Relaxed structures: Mn2FeNi

Biaxial strain was applied to Mn2FeNi in the (100) plane. Positive strain is tensile. The atoms and the rest of the lattice relaxed, so that the only stress is the imposed one.

Mn2FeNi (P4/mmm), relaxed in PBEsol (GPAW) (doubtful):
{"group": "P4/mmm", "cell": {"a": 3.423, "c": 3.498}, "sites": [["Fe", "1a", 0, 0, 0], ["Mn", "2e", 0, 0.5, 0.5], ["Ni", "1c", 0.5, 0.5, 0]]}

Mn2FeNi (P4/mmm), +0.5% biaxial strain in the (100) plane, relaxed in PBEsol (GPAW) (doubtful):
{"group": "Pmmm", "cell": {"a": 3.406, "b": 3.44, "c": 3.515}, "sites": [["Fe", "1a", 0, 0, 0], ["Mn", "1d", 0.5, 0, 0.5], ["Mn", "1g", 0, 0.5, 0.5], ["Ni", "1f", 0.5, 0.5, 0]]}

Mn2FeNi (P4/mmm), +1% biaxial strain in the (100) plane, relaxed in PBEsol (GPAW) (doubtful):
{"group": "Pmmm", "cell": {"a": 3.388, "b": 3.457, "c": 3.532}, "sites": [["Fe", "1a", 0, 0, 0], ["Mn", "1d", 0.5, 0, 0.5], ["Mn", "1g", 0, 0.5, 0.5], ["Ni", "1f", 0.5, 0.5, 0]]}

Mn2FeNi (P4/mmm), +1.5% biaxial strain in the (100) plane, relaxed in PBEsol (GPAW) (doubtful):
{"group": "Pmmm", "cell": {"a": 3.37, "b": 3.474, "c": 3.55}, "sites": [["Fe", "1a", 0, 0, 0], ["Mn", "1d", 0.5, 0, 0.5], ["Mn", "1g", 0, 0.5, 0.5], ["Ni", "1f", 0.5, 0.5, 0]]}

Mn2FeNi (P4/mmm), +1.5% biaxial strain in the (100) plane, other dimensions held, relaxed in PBEsol (GPAW) (doubtful):
{"group": "Pmmm", "cell": {"a": 3.423, "b": 3.474, "c": 3.55}, "sites": [["Fe", "1a", 0, 0, 0], ["Mn", "1d", 0.5, 0, 0.5], ["Mn", "1g", 0, 0.5, 0.5], ["Ni", "1f", 0.5, 0.5, 0]]}
